Crystal record: Na2LaBiTe3S (Pm)

Na2LaBiTe3S was derived from Na2LaBiTe4 (P2/m) by replacing 25% of the Te by S in an ordered pattern.

Our DFT code relaxed the cell in r2SCAN, with our DFT code's soft PAW datasets, plane waves to 500 eV, Gaussian smearing of 0.02 eV. That geometry also served for the hybrid HSE06 (our DFT code). A copy was also relaxed with PBEsol (our DFT code).

Computing times, on virtual CPUs of a shared AMD EPYC server
Method | k-points | One run
r2SCAN (our DFT code) | 3×5×3 | 70 s on 1 CPU
PBEsol (our DFT code) | 3×5×3 | 38 s on 1 CPU
OFR2 (VASP) | 3×5×3 | not given
DD-r2SCANH (VASP) | 2×3×2 | not given
HSE06 (our DFT code) | 2×4×2 | 1.8 min on 1 CPU
One run is the wall time to compute the 8-atom cell from scratch, at fixed geometry with those k-points, plus any analysis of its bands, orbitals and charges, which differs between methods. One run of DD-r2SCANH (VASP) leaves out the run for its permittivity. Semilocal runs correct the energies, forces and stresses of HSE06 (our DFT code) for a coarse k-mesh, and a single run's time leaves them out.

Spin-orbit coupling is left out of the properties listed below, though the crystal holds Bi and Te. The formation energy's elemental references include the S8 molecule. The HSE06 k-mesh is coarse, which can put its gap about 0.05 eV off.

The crystal is monoclinic (Pm). Its primitive cell in fractional coordinates:
a, b, c = 7.795, 4.426, 7.872 Å; α, β, γ = 90°, 110.12°, 90°
Na 0.0291 0 0.9807
Na 0.4722 0.5 0.9797
S 0.2285 0 0.7292
Te 0.7437 0 0.2653
Te 0.2504 0.5 0.2577
Te 0.7416 0.5 0.7583
La 0.0234 0.5 0.5347
Bi 0.5111 0 0.4943

At 0 K, r2SCAN finds no imaginary vibration at the zone centre. Its r2SCAN energy of mixing from Na2LaBiTe4 and Na2LaBiS4 in the P2/m structure is +5 meV/atom.

Property | r2SCAN | HSE06 | PBEsol
Band gap (eV) | 1.83 | 2.05 | 1.46
Formation energy (eV/atom) | −1.236 | n/a | −1.025
Volume per atom (Å³) | 31.88 | n/a | 30.70
Mean static permittivity | 22.4 | n/a | 22.9
Bulk modulus (GPa) | n/a | n/a | 30
Harmonic-mean electron mass (m_e) | 0.287 | n/a | 0.251

In r2SCAN the gap is indirect; the valence edge is mainly Te p. Local-orbital optB88-vdW in the program CP2K has no result, as it failed a test of convergence.